Crystal record: AgHg2AlS4 (I-42m)

The starting structure is a calculated one, made by putting other elements into a structure from the Materials Project or the Crystallography Open Database and relaxing it with the learned potential PET-OMat.

How was it computed?
HSE06: hybrid DFT (VASP), gave the structure
r2SCAN: meta-GGA DFT (VASP), relaxed for itself
PET-OMat-S: machine-learned potential, relaxed for itself

Computing times, on virtual CPUs of a shared Intel Xeon server
Method | k-points | One run
HSE06 (VASP) | 3×3×3 | not given
r2SCAN (VASP) | 6×6×6 | not given
rSCAN (GPAW) | 6×6×6 | 7.8 min on 2 CPUs
mTASK (VASP) | 6×6×6 | not given
M06-SX (VASP) | 3×3×3 | not given
PET-OMat-S | n/a | under 1 s on 1 CPU
One run is the wall time to compute the 8-atom cell from scratch, at fixed geometry with those k-points, plus any analysis of its bands, orbitals and charges, which differs between methods. Semilocal runs correct the energies, forces and stresses of HSE06 (VASP) for a coarse k-mesh, and a single run's time leaves them out.

Spin-orbit coupling is left out of the properties listed below, though the crystal holds Hg. The formation energy's elemental references include the S8 molecule. The HSE06 k-mesh is coarse, which can put its gap about 0.05 eV off.

Where are the atoms?
The crystal is tetragonal, I-42m (No. 121), with a = 5.844 Å, c = 11.076 Å. Its sites are Al 2b (0, 0, 1/2); S 8i (0.273, 0.273, 0.1143); Ag 2a (0, 0, 0); Hg 4d (0, 1/2, 1/4). Al has 4 S at 2.26 Å; Ag has 4 S at 2.59 Å; Hg has 4 S at 2.56 Å.

What does the calculation predict?
Property | HSE06 | r2SCAN | PET-OMat-S
Band gap (eV) | 1.60 | 0.85 | n/a
Formation energy (eV/atom) | −0.548 | −0.552 | −0.444
Volume per atom (Å³) | 23.64 | 23.56 | 24.20
Bulk modulus (GPa) | n/a | n/a | 55
Harmonic-mean electron mass (m_e) | n/a | 0.135 | n/a

In HSE06 the gap is direct; the valence edge is mainly S p and Ag d; the conduction edge is mainly Hg s and S s. LDA in the program GPAW disagrees on the band gap, giving 0.39 eV. Local-orbital PBEsol in the program GPAW disagrees on the band gap, giving 0.43 eV.

What is known of its stability?
At 0 K, PET-OMat-S finds no imaginary vibration in a supercell of 64 atoms.